Relaxed structures: GaSe

In GaSe, one Ga atom in 14 (site 1 of 2) was replaced by Mg, Cr or Bi. All runs used one cell of 28 atoms, in which the atoms and the lattice relaxed.

GaSe (R3m), relaxed in HSE06+D3(BJ):
{"group": "R3m", "cell": {"a": 3.729, "c": 23.466}, "sites": [["Ga", "3a", 0, 0, 0.0051], ["Ga", "3a", 0, 0, 0.9016], ["Se", "3a", 0, 0, 0.519], ["Se", "3a", 0, 0, 0.721]]}

Mg substituting for Ga (site 1 of 2) in GaSe (R3m), 1 in 14, relaxed in r2SCAN+D3(BJ):
{"group": "R3", "cell": {"a": 10.032, "c": 23.676}, "sites": [["Ga", "3a", 0, 0, 0.3823], ["Ga", "9b", 0.043, 0.805, 0.9483], ["Ga", "9b", 0.046, 0.8071, 0.0512], ["Ga", "9b", 0.143, 0.4279, 0.3844], ["Ga", "9b", 0.1432, 0.4285, 0.2814], ["Mg", "3a", 0, 0, 0.2696], ["Se", "3a", 0, 0, 0.5684], ["Se", "3a", 0, 0, 0.7653], ["Se", "9b", 0.0485, 0.8094, 0.4327], ["Se", "9b", 0.0519, 0.7958, 0.2308], ["Se", "9b", 0.1401, 0.4311, 0.5683], ["Se", "9b", 0.1419, 0.4293, 0.7652]]}

Mg substituting for Ga (site 1 of 2) in GaSe (R3m), 1 in 14, relaxed in rVV10:
{"group": "R3", "cell": {"a": 10.266, "c": 23.691}, "sites": [["Ga", "3a", 0, 0, 0.6665], ["Ga", "9b", 0.0436, 0.8056, 0.2331], ["Ga", "9b", 0.046, 0.8068, 0.3381], ["Ga", "9b", 0.1431, 0.4285, 0.5664], ["Ga", "9b", 0.1432, 0.4276, 0.6715], ["Mg", "3a", 0, 0, 0.5527], ["Se", "3a", 0, 0, 0.0533], ["Se", "3a", 0, 0, 0.8522], ["Se", "9b", 0.0484, 0.81, 0.7203], ["Se", "9b", 0.0518, 0.7966, 0.5148], ["Se", "9b", 0.1405, 0.4308, 0.8519], ["Se", "9b", 0.1419, 0.4294, 0.0532]]}

Mg substituting for Ga (site 1 of 2) in GaSe (R3m), 1 in 14, relaxed in r2SCAN+rVV10:
{"group": "R3", "cell": {"a": 10.035, "c": 23.67}, "sites": [["Ga", "3a", 0, 0, 0.6177], ["Ga", "9b", 0.048, 0.2381, 0.3853], ["Ga", "9b", 0.0484, 0.2387, 0.2822], ["Ga", "9b", 0.1383, 0.7096, 0.7185], ["Ga", "9b", 0.1404, 0.7126, 0.6155], ["Mg", "3a", 0, 0, 0.7306], ["Se", "3a", 0, 0, 0.2344], ["Se", "3a", 0, 0, 0.4318], ["Se", "9b", 0.0423, 0.2355, 0.0986], ["Se", "9b", 0.0459, 0.2373, 0.9012], ["Se", "9b", 0.129, 0.7186, 0.436], ["Se", "9b", 0.1427, 0.7151, 0.2338]]}

Mg substituting for Ga (site 1 of 2) in GaSe (R3m), 1 in 14, relaxed in HSE06+D3(BJ):
{"group": "R3", "cell": {"a": 9.959, "c": 23.082}, "sites": [["Ga", "3a", 0, 0, 0.6165], ["Ga", "9b", 0.048, 0.2381, 0.3866], ["Ga", "9b", 0.0483, 0.2386, 0.281], ["Ga", "9b", 0.1385, 0.71, 0.7197], ["Ga", "9b", 0.1405, 0.7129, 0.6142], ["Mg", "3a", 0, 0, 0.7311], ["Se", "3a", 0, 0, 0.232], ["Se", "3a", 0, 0, 0.4344], ["Se", "9b", 0.0427, 0.2357, 0.101], ["Se", "9b", 0.046, 0.2373, 0.8989], ["Se", "9b", 0.1299, 0.7183, 0.4384], ["Se", "9b", 0.1429, 0.7152, 0.2314]]}

Cr substituting for Ga (site 1 of 2) in GaSe (R3m), 1 in 14, spin-polarized, relaxed in r2SCAN+D3(BJ):
{"group": "R3", "cell": {"a": 9.971, "c": 23.944}, "sites": [["Cr", "3a", 0, 0, 0.27], ["Ga", "3a", 0, 0, 0.3766], ["Ga", "9b", 0.046, 0.8105, 0.9494], ["Ga", "9b", 0.0468, 0.8089, 0.0508], ["Ga", "9b", 0.1421, 0.4312, 0.2828], ["Ga", "9b", 0.1434, 0.4292, 0.3843], ["Se", "3a", 0, 0, 0.5673], ["Se", "3a", 0, 0, 0.7659], ["Se", "9b", 0.0472, 0.8121, 0.4298], ["Se", "9b", 0.0502, 0.8024, 0.2342], ["Se", "9b", 0.1419, 0.4295, 0.5675], ["Se", "9b", 0.1426, 0.4288, 0.7653]]}

Cr substituting for Ga (site 1 of 2) in GaSe (R3m), 1 in 14, spin-polarized, relaxed in rVV10:
{"group": "R3", "cell": {"a": 10.204, "c": 23.85}, "sites": [["Cr", "3a", 0, 0, 0.7321], ["Ga", "3a", 0, 0, 0.625], ["Ga", "9b", 0.0441, 0.2353, 0.3849], ["Ga", "9b", 0.0485, 0.238, 0.281], ["Ga", "9b", 0.142, 0.7138, 0.6144], ["Ga", "9b", 0.1449, 0.7141, 0.7183], ["Se", "3a", 0, 0, 0.2317], ["Se", "3a", 0, 0, 0.4353], ["Se", "9b", 0.0472, 0.2379, 0.1016], ["Se", "9b", 0.0475, 0.2382, 0.8989], ["Se", "9b", 0.1393, 0.7159, 0.4341], ["Se", "9b", 0.1464, 0.7134, 0.2346]]}

Cr substituting for Ga (site 1 of 2) in GaSe (R3m), 1 in 14, spin-polarized, relaxed in r2SCAN+rVV10:
{"group": "R3", "cell": {"a": 9.974, "c": 23.938}, "sites": [["Cr", "3a", 0, 0, 0.873], ["Ga", "3a", 0, 0, 0.7663], ["Ga", "9b", 0.0442, 0.2355, 0.5267], ["Ga", "9b", 0.0475, 0.2374, 0.4252], ["Ga", "9b", 0.1422, 0.7134, 0.7587], ["Ga", "9b", 0.1438, 0.7127, 0.8602], ["Se", "3a", 0, 0, 0.3768], ["Se", "3a", 0, 0, 0.5757], ["Se", "9b", 0.0458, 0.2372, 0.2422], ["Se", "9b", 0.0471, 0.2379, 0.044], ["Se", "9b", 0.1358, 0.7168, 0.5755], ["Se", "9b", 0.1454, 0.7139, 0.3795]]}

Bi substituting for Ga (site 1 of 2) in GaSe (R3m), 1 in 14, relaxed in r2SCAN+D3(BJ):
{"group": "R3", "cell": {"a": 10.136, "c": 23.959}, "sites": [["Bi", "3a", 0, 0, 0.2559], ["Ga", "3a", 0, 0, 0.3751], ["Ga", "9b", 0.0327, 0.8061, 0.9512], ["Ga", "9b", 0.0442, 0.8091, 0.0523], ["Ga", "9b", 0.1405, 0.4366, 0.2842], ["Ga", "9b", 0.141, 0.4306, 0.3854], ["Se", "3a", 0, 0, 0.5706], ["Se", "3a", 0, 0, 0.7663], ["Se", "9b", 0.0386, 0.6055, 0.8979], ["Se", "9b", 0.0481, 0.8147, 0.4272], ["Se", "9b", 0.1354, 0.4359, 0.5698], ["Se", "9b", 0.1421, 0.4303, 0.7669]]}

Bi substituting for Ga (site 1 of 2) in GaSe (R3m), 1 in 14, relaxed in rVV10:
{"group": "R3", "cell": {"a": 10.369, "c": 23.941}, "sites": [["Bi", "3a", 0, 0, 0.8878], ["Ga", "3a", 0, 0, 0.7667], ["Ga", "9b", 0.0382, 0.2309, 0.5263], ["Ga", "9b", 0.0449, 0.2368, 0.423], ["Ga", "9b", 0.1398, 0.7011, 0.8596], ["Ga", "9b", 0.1418, 0.7113, 0.7562], ["Se", "3a", 0, 0, 0.3744], ["Se", "3a", 0, 0, 0.5742], ["Se", "9b", 0.0344, 0.2314, 0.2419], ["Se", "9b", 0.0453, 0.2363, 0.0407], ["Se", "9b", 0.1014, 0.7274, 0.5812], ["Se", "9b", 0.148, 0.715, 0.3794]]}

Bi substituting for Ga (site 1 of 2) in GaSe (R3m), 1 in 14, relaxed in r2SCAN+rVV10:
{"group": "R3", "cell": {"a": 10.137, "c": 23.931}, "sites": [["Bi", "3a", 0, 0, 0.5412], ["Ga", "3a", 0, 0, 0.6606], ["Ga", "9b", 0.0327, 0.8062, 0.2368], ["Ga", "9b", 0.0442, 0.8092, 0.3381], ["Ga", "9b", 0.1403, 0.4366, 0.5699], ["Ga", "9b", 0.141, 0.4306, 0.6712], ["Se", "3a", 0, 0, 0.0523], ["Se", "3a", 0, 0, 0.8561], ["Se", "9b", 0.0383, 0.6054, 0.1834], ["Se", "9b", 0.0482, 0.8149, 0.7131], ["Se", "9b", 0.1354, 0.436, 0.8553], ["Se", "9b", 0.1421, 0.4304, 0.053]]}

Bi substituting for Ga (site 1 of 2) in GaSe (R3m), 1 in 14, relaxed in HSE06+D3(BJ):
{"group": "R3", "cell": {"a": 10.067, "c": 23.245}, "sites": [["Bi", "3a", 0, 0, 0.8919], ["Ga", "3a", 0, 0, 0.7701], ["Ga", "9b", 0.0342, 0.228, 0.5264], ["Ga", "9b", 0.042, 0.2347, 0.4223], ["Ga", "9b", 0.1407, 0.6994, 0.8592], ["Ga", "9b", 0.1435, 0.7111, 0.7552], ["Se", "3a", 0, 0, 0.3727], ["Se", "3a", 0, 0, 0.5757], ["Se", "9b", 0.0328, 0.2304, 0.2427], ["Se", "9b", 0.0454, 0.2362, 0.0386], ["Se", "9b", 0.0989, 0.7286, 0.5798], ["Se", "9b", 0.1506, 0.715, 0.3814]]}
